Relaxed structures: CaZnO2

Biaxial strain was applied to CaZnO2 in the (0001) plane. Positive strain is tensile. The atoms and the rest of the lattice relaxed, so that the only stress is the imposed one.

CaZnO2 (P3m1), -2% biaxial strain in the (0001) plane, relaxed in PBEsol (VASP):
{"group": "P3m1", "cell": {"a": 3.161, "c": 15.56}, "sites": [["Ca", "1a", 0, 0, 0.3284], ["Ca", "1a", 0, 0, 0.8443], ["Ca", "1c", "2/3", "1/3", 0.6602], ["O", "1a", 0, 0, 0.0863], ["O", "1a", 0, 0, 0.5703], ["O", "1b", "1/3", "2/3", 0.2384], ["O", "1b", "1/3", "2/3", 0.7523], ["O", "1c", "2/3", "1/3", 0.4184], ["O", "1c", "2/3", "1/3", 0.9342], ["Zn", "1b", "1/3", "2/3", 0.01], ["Zn", "1b", "1/3", "2/3", 0.4944], ["Zn", "1c", "2/3", "1/3", 0.1626]]}

CaZnO2 (P3m1), -1% biaxial strain in the (0001) plane, relaxed in PBEsol (VASP):
{"group": "P3m1", "cell": {"a": 3.193, "c": 15.444}, "sites": [["Ca", "1a", 0, 0, 0.3283], ["Ca", "1a", 0, 0, 0.8446], ["Ca", "1c", "2/3", "1/3", 0.6601], ["O", "1a", 0, 0, 0.0864], ["O", "1a", 0, 0, 0.5702], ["O", "1b", "1/3", "2/3", 0.2383], ["O", "1b", "1/3", "2/3", 0.7523], ["O", "1c", "2/3", "1/3", 0.4183], ["O", "1c", "2/3", "1/3", 0.9344], ["Zn", "1b", "1/3", "2/3", 0.0103], ["Zn", "1b", "1/3", "2/3", 0.4943], ["Zn", "1c", "2/3", "1/3", 0.1625]]}

CaZnO2 (P3m1), +1% biaxial strain in the (0001) plane, relaxed in PBEsol (VASP):
{"group": "P3m1", "cell": {"a": 3.258, "c": 15.213}, "sites": [["Ca", "1a", 0, 0, 0.328], ["Ca", "1a", 0, 0, 0.8451], ["Ca", "1c", "2/3", "1/3", 0.6599], ["O", "1a", 0, 0, 0.0865], ["O", "1a", 0, 0, 0.57], ["O", "1b", "1/3", "2/3", 0.2381], ["O", "1b", "1/3", "2/3", 0.7525], ["O", "1c", "2/3", "1/3", 0.4181], ["O", "1c", "2/3", "1/3", 0.9349], ["Zn", "1b", "1/3", "2/3", 0.0108], ["Zn", "1b", "1/3", "2/3", 0.494], ["Zn", "1c", "2/3", "1/3", 0.1622]]}

CaZnO2 (P3m1), +2% biaxial strain in the (0001) plane, relaxed in PBEsol (VASP):
{"group": "P3m1", "cell": {"a": 3.29, "c": 15.097}, "sites": [["Ca", "1a", 0, 0, 0.3279], ["Ca", "1a", 0, 0, 0.8453], ["Ca", "1c", "2/3", "1/3", 0.6597], ["O", "1a", 0, 0, 0.0866], ["O", "1a", 0, 0, 0.5699], ["O", "1b", "1/3", "2/3", 0.238], ["O", "1b", "1/3", "2/3", 0.7525], ["O", "1c", "2/3", "1/3", 0.4179], ["O", "1c", "2/3", "1/3", 0.9351], ["Zn", "1b", "1/3", "2/3", 0.0111], ["Zn", "1b", "1/3", "2/3", 0.4939], ["Zn", "1c", "2/3", "1/3", 0.162]]}

CaZnO2 (P3m1), +2% biaxial strain in the (0001) plane, other dimensions held, relaxed in PBEsol (VASP):
{"group": "P3m1", "cell": {"a": 3.29, "c": 15.329}, "sites": [["Ca", "1a", 0, 0, 0.3281], ["Ca", "1a", 0, 0, 0.845], ["Ca", "1c", "2/3", "1/3", 0.6599], ["O", "1a", 0, 0, 0.0865], ["O", "1a", 0, 0, 0.5702], ["O", "1b", "1/3", "2/3", 0.2383], ["O", "1b", "1/3", "2/3", 0.7525], ["O", "1c", "2/3", "1/3", 0.4179], ["O", "1c", "2/3", "1/3", 0.9347], ["Zn", "1b", "1/3", "2/3", 0.0108], ["Zn", "1b", "1/3", "2/3", 0.4941], ["Zn", "1c", "2/3", "1/3", 0.1621]]}
